Relaxed structures: MgPb2SnS4

In MgPb2SnS4, one Mg atom in 4 was replaced by Zn or Bi. All runs used one cell of 32 atoms, in which the atoms and the lattice relaxed.

MgPb2SnS4 (P-1), relaxed in r2SCAN (our DFT code):
{"group": "P-1", "cell": {"a": 4.049, "b": 7.076, "c": 7.11, "alpha": 79.7, "beta": 89.86, "gamma": 73.4}, "sites": [["Mg", "1b", 0, 0, 0.5], ["Pb", "2i", 0.2544, 0.4917, 0.2583], ["S", "2i", 0.1138, 0.7709, 0.8475], ["S", "2i", 0.3901, 0.2195, 0.6102], ["Sn", "1d", 0.5, 0, 0]]}

MgPb2SnS4 (P-1), relaxed in SG4 (VASP):
{"group": "P-1", "cell": {"a": 3.999, "b": 6.971, "c": 7.006, "alpha": 79.79, "beta": 89.79, "gamma": 73.37}, "sites": [["Mg", "1b", 0, 0, 0.5], ["Pb", "2i", 0.2508, 0.4987, 0.2559], ["S", "2i", 0.1152, 0.768, 0.851], ["S", "2i", 0.3915, 0.2179, 0.6113], ["Sn", "1d", 0.5, 0, 0]]}

MgPb2SnS4 (P-1), relaxed in AM05 (VASP):
{"group": "P-1", "cell": {"a": 4.018, "b": 7.004, "c": 7.033, "alpha": 79.87, "beta": 89.83, "gamma": 73.35}, "sites": [["Mg", "1b", 0, 0, 0.5], ["Pb", "2i", 0.2518, 0.4966, 0.2566], ["S", "2i", 0.1152, 0.7681, 0.8512], ["S", "2i", 0.3907, 0.2192, 0.6119], ["Sn", "1d", 0.5, 0, 0]]}

MgPb2SnS4 (P-1), relaxed in r2SCAN+SOC (our DFT code):
{"group": "P-1", "cell": {"a": 4.044, "b": 7.089, "c": 7.096, "alpha": 79.78, "beta": 89.86, "gamma": 73.44}, "sites": [["Mg", "1b", 0, 0, 0.5], ["Pb", "2i", 0.2573, 0.4858, 0.2602], ["S", "2i", 0.1125, 0.7737, 0.847], ["S", "2i", 0.3907, 0.219, 0.6108], ["Sn", "1d", 0.5, 0, 0]]}

MgPb2SnS4 (P-1), relaxed in HISS (our DFT code):
{"group": "P-1", "cell": {"a": 4.041, "b": 7.062, "c": 7.081, "alpha": 79.84, "beta": 89.99, "gamma": 73.38}, "sites": [["Mg", "1b", 0, 0, 0.5], ["Pb", "2i", 0.2571, 0.486, 0.2602], ["S", "2i", 0.1137, 0.7726, 0.8461], ["S", "2i", 0.3889, 0.2222, 0.6101], ["Sn", "1d", 0.5, 0, 0]]}

Zn substituting for Mg in MgPb2SnS4 (P-1), 1 in 4, relaxed in r2SCAN (our DFT code) (doubtful: the result may have an error that comes from the set-up or the analysis):
32
Lattice="5.3583 -2.0497 6.9913 6.6582 6.3004 -0.0434 -1.3588 8.5156 7.2189" pbc="T T T"
S 4.974 6.513 1.557
Pb 3.078 4.4 1.827
S 0.96 2.413 2.84
Zn 5.947 7.152 3.576
S 4.237 0.014 4.287
S 4.262 3.75 4.28
S 4.257 8.803 4.284
Pb 8.885 4.194 5.043
Pb 2.391 6.336 5.218
Pb 2.358 2.041 5.325
S 6.898 6.127 5.426
S 0.545 8.298 5.901
S 6.982 2.177 5.977
S 7.101 10.75 6.031
Sn 5.391 4.217 6.609
Sn 5.499 12.681 6.805
Sn 5.329 0.131 7.309
Sn 5.16 8.431 7.5
S 3.721 2.027 8.045
S 3.562 10.368 8.187
S 3.465 6.543 8.421
Pb 8.382 6.434 8.857
Pb 8.318 10.614 8.866
Pb 1.575 8.487 9.054
S 6.528 4.143 9.78
S 6.438 12.294 9.853
S 6.174 8.51 9.962
Mg 4.76 2.356 10.557
Mg 4.522 6.57 10.75
Mg 4.628 10.503 10.69
S 9.829 10.604 11.32
Pb 7.681 8.505 12.427

Zn substituting for Mg in MgPb2SnS4 (P-1), 1 in 4, relaxed in PBEsol (our DFT code):
32
Lattice="5.434 -2.0152 6.8259 6.6954 6.114 -0.0224 -1.2479 8.1602 6.8863" pbc="T T T"
S 5.108 6.131 1.313
Pb 3.109 4.135 1.768
S 1.036 2.182 2.655
Zn 6.075 6.725 3.4
S 4.371 8.3 4.132
S 4.435 -0.047 4.178
S 4.335 3.812 4.227
Pb 9.012 4.104 5.032
Pb 2.423 2.013 5.129
Pb 2.407 6.099 5.079
S 6.954 6.055 5.492
S 7.14 2.039 5.809
S 0.541 8.085 5.825
S 7.181 10.207 5.83
Sn 5.417 4.083 6.73
Sn 5.499 12.223 6.848
Sn 5.446 0.037 6.863
Sn 5.403 8.162 6.893
S 3.769 1.983 7.839
S 3.682 6.145 7.901
S 3.704 10.159 7.857
Pb 8.509 6.139 8.526
Pb 1.784 8.138 8.635
Pb 8.483 10.193 8.593
S 6.459 4.1 9.482
S 6.414 8.125 9.474
S 6.56 12.026 9.499
Mg 4.833 2.158 10.258
Mg 4.812 6.105 10.281
Mg 4.801 10.143 10.283
S 9.903 10.212 11.057
Pb 7.806 8.199 11.954

Zn substituting for Mg in MgPb2SnS4 (P-1), 1 in 4, relaxed in SG4 (VASP):
32
Lattice="5.413 -2.003 6.8047 6.6736 6.0883 -0.022 -1.2422 8.1244 6.8684" pbc="T T T"
S 5.09 6.104 1.299
Pb 3.092 4.111 1.756
S 1.029 2.179 2.651
Zn 6.057 6.674 3.392
S 4.359 8.264 4.12
S 4.424 -0.042 4.164
S 4.335 3.813 4.208
Pb 8.994 4.086 5.03
Pb 2.424 2.005 5.115
Pb 2.414 6.069 5.065
S 6.94 6.036 5.494
S 7.107 2.034 5.791
S 0.54 8.052 5.808
S 7.153 10.164 5.815
Sn 5.397 4.062 6.723
Sn 5.428 0.032 6.841
Sn 5.483 12.165 6.828
Sn 5.384 8.126 6.865
S 3.758 1.984 7.82
S 3.698 10.119 7.834
S 3.667 6.122 7.879
Pb 8.471 6.111 8.491
Pb 1.767 8.102 8.609
Pb 8.445 10.15 8.57
S 6.385 8.095 9.447
S 6.428 4.09 9.454
S 6.526 11.993 9.482
Mg 4.814 2.147 10.229
Mg 4.796 6.08 10.25
Mg 4.787 10.102 10.252
S 9.874 10.173 11.024
Pb 7.78 8.166 11.919

Zn substituting for Mg in MgPb2SnS4 (P-1), 1 in 4, relaxed in r2SCAN+SOC (our DFT code) (doubtful: the result may have an error that comes from the set-up or the analysis):
32
Lattice="5.3763 -2.0473 6.9929 6.6679 6.3144 -0.0274 -1.3543 8.546 7.2255" pbc="T T T"
S 4.979 6.539 1.593
Pb 3.096 4.443 1.836
S 0.957 2.421 2.857
Zn 5.967 7.172 3.597
S 4.237 0.023 4.295
S 4.265 3.741 4.275
S 4.271 8.848 4.301
Pb 8.868 4.203 5.059
Pb 2.368 6.35 5.212
Pb 2.379 2.045 5.314
S 6.9 6.126 5.436
S 0.55 8.318 5.89
S 6.965 2.19 5.989
S 7.103 10.796 6.055
Sn 5.381 4.235 6.607
Sn 5.505 12.723 6.805
Sn 5.378 0.162 7.324
Sn 5.196 8.456 7.523
S 3.755 2.032 8.052
S 3.598 10.387 8.197
S 3.48 6.578 8.441
Pb 8.449 6.478 8.87
Pb 8.336 10.672 8.901
Pb 1.626 8.534 9.064
S 6.558 4.137 9.779
S 6.454 12.318 9.882
S 6.183 8.54 9.988
Mg 4.782 2.373 10.564
Mg 4.645 10.525 10.708
Mg 4.526 6.613 10.766
S 9.874 10.649 11.332
Pb 7.708 8.513 12.431

Zn substituting for Mg in MgPb2SnS4 (P-1), 1 in 4, relaxed in HSE06 (our DFT code) (doubtful: the result may have an error that comes from the set-up or the analysis):
32
Lattice="5.3778 -2.0605 6.993 6.6525 6.3197 -0.0245 -1.3599 8.5657 7.2193" pbc="T T T"
S 4.952 6.561 1.584
Pb 3.082 4.416 1.838
S 0.952 2.441 2.852
Zn 5.943 7.182 3.609
S 4.229 0.036 4.294
S 4.275 3.747 4.273
S 4.244 8.858 4.319
Pb 8.867 4.196 5.04
Pb 2.354 6.361 5.214
Pb 2.381 2.044 5.31
S 6.911 6.129 5.445
S 0.534 8.329 5.876
S 6.985 2.209 5.989
S 7.082 10.813 6.062
Sn 5.389 4.227 6.605
Sn 5.487 12.731 6.815
Sn 5.345 0.127 7.34
Sn 5.186 8.48 7.511
S 3.731 2.005 8.037
S 3.585 10.399 8.178
S 3.481 6.598 8.451
Pb 8.407 6.464 8.897
Pb 8.345 10.676 8.894
Pb 1.618 8.537 9.051
S 6.571 4.111 9.771
S 6.461 12.337 9.846
S 6.181 8.576 9.983
Mg 4.778 2.368 10.567
Mg 4.643 10.557 10.697
Mg 4.504 6.656 10.777
S 9.84 10.638 11.333
Pb 7.688 8.533 12.428

Zn substituting for Mg in MgPb2SnS4 (P-1), 1 in 4, relaxed in HISS (our DFT code) (doubtful: the result may have an error that comes from the set-up or the analysis):
32
Lattice="5.3236 -2.0737 7.0054 6.5984 6.3247 -0.0452 -1.3834 8.5855 7.2504" pbc="T T T"
S 4.882 6.605 1.614
Pb 3.081 4.434 1.826
S 0.922 2.456 2.887
Zn 5.876 7.211 3.62
S 4.15 0.051 4.28
S 4.219 3.725 4.256
S 4.175 8.903 4.3
Pb 8.783 4.167 5.031
Pb 2.341 6.355 5.215
Pb 2.358 2.025 5.324
S 6.848 6.096 5.392
S 0.54 8.321 5.848
S 6.891 2.25 6.002
S 7.008 10.878 6.065
Sn 5.325 4.252 6.547
Sn 5.431 12.779 6.754
Sn 5.297 0.114 7.417
Sn 5.103 8.456 7.592
S 3.687 1.962 8.047
S 3.516 10.356 8.193
S 3.378 6.633 8.517
Pb 8.304 6.479 8.907
Pb 8.25 10.698 8.9
Pb 1.536 8.56 9.089
S 6.544 4.07 9.802
S 6.393 12.314 9.885
S 6.08 8.591 10.028
Mg 4.723 2.377 10.59
Mg 4.566 10.568 10.733
Mg 4.408 6.701 10.823
S 9.747 10.651 11.326
Pb 7.603 8.508 12.461

Bi substituting for Mg in MgPb2SnS4 (P-1), 1 in 4, relaxed in r2SCAN (our DFT code):
{"group": "P-1", "cell": {"a": 9.184, "b": 9.187, "c": 10.856, "alpha": 65.78, "beta": 74.94, "gamma": 71.93}, "sites": [["Bi", "1c", 0, 0.5, 0], ["Mg", "1f", 0.5, 0, 0.5], ["Mg", "2i", 0.2514, 0.2476, 0.7475], ["Pb", "2i", 0.0724, 0.9422, 0.6863], ["Pb", "2i", 0.1832, 0.8109, 0.0639], ["Pb", "2i", 0.3213, 0.6914, 0.436], ["Pb", "2i", 0.4346, 0.5625, 0.8072], ["S", "2i", 0.0088, 0.72, 0.3404], ["S", "2i", 0.1016, 0.1722, 0.0066], ["S", "2i", 0.1573, 0.5676, 0.7244], ["S", "2i", 0.238, 0.0283, 0.4174], ["S", "2i", 0.2781, 0.47, 0.0878], ["S", "2i", 0.3507, 0.9297, 0.7641], ["S", "2i", 0.4016, 0.3125, 0.4913], ["S", "2i", 0.4927, 0.7853, 0.1574], ["Sn", "2i", 0.1293, 0.3676, 0.3851], ["Sn", "2i", 0.383, 0.1202, 0.1253]]}

Bi substituting for Mg in MgPb2SnS4 (P-1), 1 in 4, relaxed in PBEsol (our DFT code):
{"group": "P-1", "cell": {"a": 9.078, "b": 9.088, "c": 10.748, "alpha": 65.52, "beta": 74.96, "gamma": 71.92}, "sites": [["Bi", "1c", 0, 0.5, 0], ["Mg", "1f", 0.5, 0, 0.5], ["Mg", "2i", 0.2515, 0.2475, 0.7474], ["Pb", "2i", 0.0687, 0.9412, 0.6862], ["Pb", "2i", 0.187, 0.8123, 0.0615], ["Pb", "2i", 0.319, 0.6886, 0.4352], ["Pb", "2i", 0.4351, 0.5659, 0.8053], ["S", "2i", 0.0133, 0.7196, 0.338], ["S", "2i", 0.1033, 0.1697, 0.0105], ["S", "2i", 0.1557, 0.5683, 0.724], ["S", "2i", 0.2356, 0.0299, 0.4134], ["S", "2i", 0.2784, 0.4665, 0.092], ["S", "2i", 0.3505, 0.932, 0.7625], ["S", "2i", 0.402, 0.3152, 0.4883], ["S", "2i", 0.4897, 0.782, 0.1583], ["Sn", "2i", 0.1278, 0.3711, 0.3817], ["Sn", "2i", 0.3802, 0.1201, 0.127]]}

Bi substituting for Mg in MgPb2SnS4 (P-1), 1 in 4, relaxed in SG4 (VASP):
{"group": "P-1", "cell": {"a": 9.048, "b": 9.061, "c": 10.714, "alpha": 65.56, "beta": 74.93, "gamma": 71.86}, "sites": [["Bi", "1c", 0, 0.5, 0], ["Mg", "1f", 0.5, 0, 0.5], ["Mg", "2i", 0.2515, 0.2473, 0.7474], ["Pb", "2i", 0.068, 0.9406, 0.6868], ["Pb", "2i", 0.1882, 0.8123, 0.061], ["Pb", "2i", 0.3183, 0.688, 0.4349], ["Pb", "2i", 0.435, 0.5667, 0.8046], ["S", "2i", 0.0131, 0.7196, 0.3378], ["S", "2i", 0.1036, 0.1696, 0.0103], ["S", "2i", 0.1554, 0.5674, 0.7239], ["S", "2i", 0.236, 0.03, 0.4134], ["S", "2i", 0.2786, 0.4657, 0.0924], ["S", "2i", 0.3507, 0.9327, 0.7621], ["S", "2i", 0.402, 0.3146, 0.4887], ["S", "2i", 0.4903, 0.7818, 0.158], ["Sn", "2i", 0.1282, 0.3709, 0.3817], ["Sn", "2i", 0.3795, 0.1201, 0.1272]]}

Bi substituting for Mg in MgPb2SnS4 (P-1), 1 in 4, relaxed in AM05 (VASP):
{"group": "P-1", "cell": {"a": 9.093, "b": 9.099, "c": 10.761, "alpha": 65.51, "beta": 74.98, "gamma": 71.93}, "sites": [["Bi", "1c", 0, 0.5, 0], ["Mg", "1f", 0.5, 0, 0.5], ["Mg", "2i", 0.2516, 0.2476, 0.7474], ["Pb", "2i", 0.0694, 0.9415, 0.6861], ["Pb", "2i", 0.1863, 0.8121, 0.0618], ["Pb", "2i", 0.3192, 0.6888, 0.4354], ["Pb", "2i", 0.435, 0.5655, 0.8055], ["S", "2i", 0.0129, 0.7196, 0.3383], ["S", "2i", 0.1032, 0.1697, 0.0108], ["S", "2i", 0.1557, 0.5684, 0.7242], ["S", "2i", 0.2361, 0.0302, 0.4132], ["S", "2i", 0.2782, 0.4666, 0.092], ["S", "2i", 0.3505, 0.9317, 0.7629], ["S", "2i", 0.4018, 0.3158, 0.488], ["S", "2i", 0.4895, 0.7822, 0.1583], ["Sn", "2i", 0.128, 0.3708, 0.3819], ["Sn", "2i", 0.3805, 0.1202, 0.1268]]}

Bi substituting for Mg in MgPb2SnS4 (P-1), 1 in 4, relaxed in r2SCAN+SOC (our DFT code):
{"group": "P-1", "cell": {"a": 9.186, "b": 9.192, "c": 10.85, "alpha": 75.16, "beta": 65.54, "gamma": 72.02}, "sites": [["Bi", "1g", 0, 0.5, 0.5], ["Mg", "1d", 0.5, 0, 0], ["Mg", "2i", 0.2528, 0.247, 0.7534], ["Pb", "2i", 0.0603, 0.9347, 0.3096], ["Pb", "2i", 0.1924, 0.8218, 0.9385], ["Pb", "2i", 0.3119, 0.6798, 0.565], ["Pb", "2i", 0.4445, 0.5771, 0.1848], ["S", "2i", 0.0332, 0.2193, 0.4096], ["S", "2i", 0.0685, 0.6594, 0.2193], ["S", "2i", 0.1881, 0.0975, 0.0096], ["S", "2i", 0.2193, 0.5064, 0.8416], ["S", "2i", 0.287, 0.9939, 0.6539], ["S", "2i", 0.3316, 0.3952, 0.4948], ["S", "2i", 0.4291, 0.8517, 0.2649], ["S", "2i", 0.4706, 0.262, 0.0813], ["Sn", "2i", 0.1322, 0.3716, 0.1156], ["Sn", "2i", 0.3773, 0.1184, 0.3787]]}

Bi substituting for Mg in MgPb2SnS4 (P-1), 1 in 4, relaxed in HSE06 (our DFT code):
{"group": "P-1", "cell": {"a": 9.195, "b": 9.203, "c": 10.757, "alpha": 66.36, "beta": 75.16, "gamma": 71.59}, "sites": [["Bi", "1c", 0, 0.5, 0], ["Mg", "1f", 0.5, 0, 0.5], ["Mg", "2i", 0.2509, 0.2475, 0.7478], ["Pb", "2i", 0.0739, 0.9436, 0.6853], ["Pb", "2i", 0.1823, 0.8125, 0.0633], ["Pb", "2i", 0.324, 0.6922, 0.437], ["Pb", "2i", 0.4346, 0.5603, 0.8092], ["S", "2i", 0.0102, 0.7186, 0.342], ["S", "2i", 0.1011, 0.1734, 0.0069], ["S", "2i", 0.1569, 0.5687, 0.7261], ["S", "2i", 0.2386, 0.0266, 0.4169], ["S", "2i", 0.2776, 0.4725, 0.0863], ["S", "2i", 0.35, 0.9295, 0.7649], ["S", "2i", 0.3992, 0.3106, 0.4927], ["S", "2i", 0.4918, 0.7862, 0.1573], ["Sn", "2i", 0.1285, 0.3686, 0.3847], ["Sn", "2i", 0.3832, 0.1207, 0.1249]]}

Bi substituting for Mg in MgPb2SnS4 (P-1), 1 in 4, relaxed in optB88-vdW (CP2K):
{"group": "P-1", "cell": {"a": 9.311, "b": 9.319, "c": 11.039, "alpha": 65.7, "beta": 74.95, "gamma": 72.22}, "sites": [["Bi", "1c", 0, 0.5, 0], ["Mg", "1f", 0.5, 0, 0.5], ["Mg", "2i", 0.2534, 0.2463, 0.7457], ["Pb", "2i", 0.0693, 0.9409, 0.6865], ["Pb", "2i", 0.1856, 0.8126, 0.0621], ["Pb", "2i", 0.3189, 0.689, 0.4359], ["Pb", "2i", 0.4351, 0.565, 0.8058], ["S", "2i", 0.0094, 0.7231, 0.3364], ["S", "2i", 0.1023, 0.1719, 0.0071], ["S", "2i", 0.158, 0.5647, 0.7255], ["S", "2i", 0.2381, 0.0281, 0.4165], ["S", "2i", 0.277, 0.4695, 0.0899], ["S", "2i", 0.3498, 0.9331, 0.7605], ["S", "2i", 0.4035, 0.3128, 0.49], ["S", "2i", 0.4923, 0.7814, 0.1605], ["Sn", "2i", 0.1279, 0.3703, 0.382], ["Sn", "2i", 0.3809, 0.1203, 0.1264]]}
